Relaxed structures: V2Mo3

In V2Mo3, every Mo atom was replaced by Ta or W. Each began in the structure of V2Mo3, and the atoms and the lattice relaxed within its symmetry.

V2Mo3 (R-3m), relaxed in GAM (VASP):
{"group": "R-3m", "cell": {"a": 4.362, "c": 13.469}, "sites": [["Mo", "3a", 0, 0, 0], ["Mo", "6c", 0, 0, 0.1997], ["V", "6c", 0, 0, 0.3985]]}

V2Mo3 (R-3m), relaxed in r2SCAN+D3(BJ)-ATM (our DFT code):
{"group": "R-3m", "cell": {"a": 4.33, "c": 13.403}, "sites": [["Mo", "3a", 0, 0, 0], ["Mo", "6c", 0, 0, 0.1994], ["V", "6c", 0, 0, 0.3977]]}

V2Mo3 (R-3m), relaxed in vdW-DF-cx (SIESTA):
{"group": "R-3m", "cell": {"a": 4.332, "c": 13.387}, "sites": [["Mo", "3a", 0, 0, 0], ["Mo", "6c", 0, 0, 0.1997], ["V", "6c", 0, 0, 0.398]]}

V2Ta3 (R-3m), relaxed in PBEsol (our DFT code):
{"group": "R-3m", "cell": {"a": 4.464, "c": 13.758}, "sites": [["Ta", "3a", 0, 0, 0], ["Ta", "6c", 0, 0, 0.207], ["V", "6c", 0, 0, 0.403]]}

V2Ta3 (R-3m), relaxed in GAM (VASP):
{"group": "R-3m", "cell": {"a": 4.54, "c": 13.856}, "sites": [["Ta", "3a", 0, 0, 0], ["Ta", "6c", 0, 0, 0.2071], ["V", "6c", 0, 0, 0.4046]]}

V2Ta3 (R-3m), relaxed in r2SCAN+D3(BJ)-ATM (our DFT code):
{"group": "R-3m", "cell": {"a": 4.499, "c": 13.74}, "sites": [["Ta", "3a", 0, 0, 0], ["Ta", "6c", 0, 0, 0.2079], ["V", "6c", 0, 0, 0.4046]]}

V2Ta3 (R-3m), relaxed in HSE06 (our DFT code):
{"group": "R-3m", "cell": {"a": 4.545, "c": 13.592}, "sites": [["Ta", "3a", 0, 0, 0], ["Ta", "6c", 0, 0, 0.2106], ["V", "6c", 0, 0, 0.4096]]}

V2W3 (R-3m), relaxed in PBEsol (our DFT code):
{"group": "R-3m", "cell": {"a": 4.337, "c": 13.386}, "sites": [["V", "6c", 0, 0, 0.3989], ["W", "3a", 0, 0, 0], ["W", "6c", 0, 0, 0.2006]]}

V2W3 (R-3m), relaxed in GAM (VASP):
{"group": "R-3m", "cell": {"a": 4.381, "c": 13.421}, "sites": [["V", "6c", 0, 0, 0.4], ["W", "3a", 0, 0, 0], ["W", "6c", 0, 0, 0.2013]]}

V2W3 (R-3m), relaxed in r2SCAN+D3(BJ)-ATM (our DFT code):
{"group": "R-3m", "cell": {"a": 4.346, "c": 13.455}, "sites": [["V", "6c", 0, 0, 0.3988], ["W", "3a", 0, 0, 0], ["W", "6c", 0, 0, 0.2004]]}

V2W3 (R-3m), relaxed in HSE06 (our DFT code):
{"group": "R-3m", "cell": {"a": 4.322, "c": 13.595}, "sites": [["V", "6c", 0, 0, 0.3988], ["W", "3a", 0, 0, 0], ["W", "6c", 0, 0, 0.2007]]}

V2W3 (R-3m), relaxed in vdW-DF-cx (SIESTA):
{"group": "R-3m", "cell": {"a": 4.358, "c": 13.451}, "sites": [["V", "6c", 0, 0, 0.3989], ["W", "3a", 0, 0, 0], ["W", "6c", 0, 0, 0.2006]]}

V2Ta3 (R-3m), held on the lattice of V2Mo3, relaxed in r2SCAN (our DFT code):
{"group": "R-3m", "cell": {"a": 4.34, "c": 13.44}, "sites": [["Ta", "3a", 0, 0, 0], ["Ta", "6c", 0, 0, 0.2078], ["V", "6c", 0, 0, 0.4038]]}

V2Ta3 (R-3m), held on the lattice of V2Mo3, relaxed in PBEsol (our DFT code):
{"group": "R-3m", "cell": {"a": 4.315, "c": 13.322}, "sites": [["Ta", "3a", 0, 0, 0], ["Ta", "6c", 0, 0, 0.2073], ["V", "6c", 0, 0, 0.4034]]}

V2Ta3 (R-3m), held on the lattice of V2Mo3, relaxed in GAM (VASP):
{"group": "R-3m", "cell": {"a": 4.362, "c": 13.469}, "sites": [["Ta", "3a", 0, 0, 0], ["Ta", "6c", 0, 0, 0.2075], ["V", "6c", 0, 0, 0.4041]]}

V2Ta3 (R-3m), held on the lattice of V2Mo3, relaxed in r2SCAN+D3(BJ)-ATM (our DFT code):
{"group": "R-3m", "cell": {"a": 4.33, "c": 13.403}, "sites": [["Ta", "3a", 0, 0, 0], ["Ta", "6c", 0, 0, 0.2078], ["V", "6c", 0, 0, 0.4039]]}

V2Ta3 (R-3m), held on the lattice of V2Mo3, relaxed in HSE06 (our DFT code):
{"group": "R-3m", "cell": {"a": 4.302, "c": 13.457}, "sites": [["Ta", "3a", 0, 0, 0], ["Ta", "6c", 0, 0, 0.2095], ["V", "6c", 0, 0, 0.4057]]}
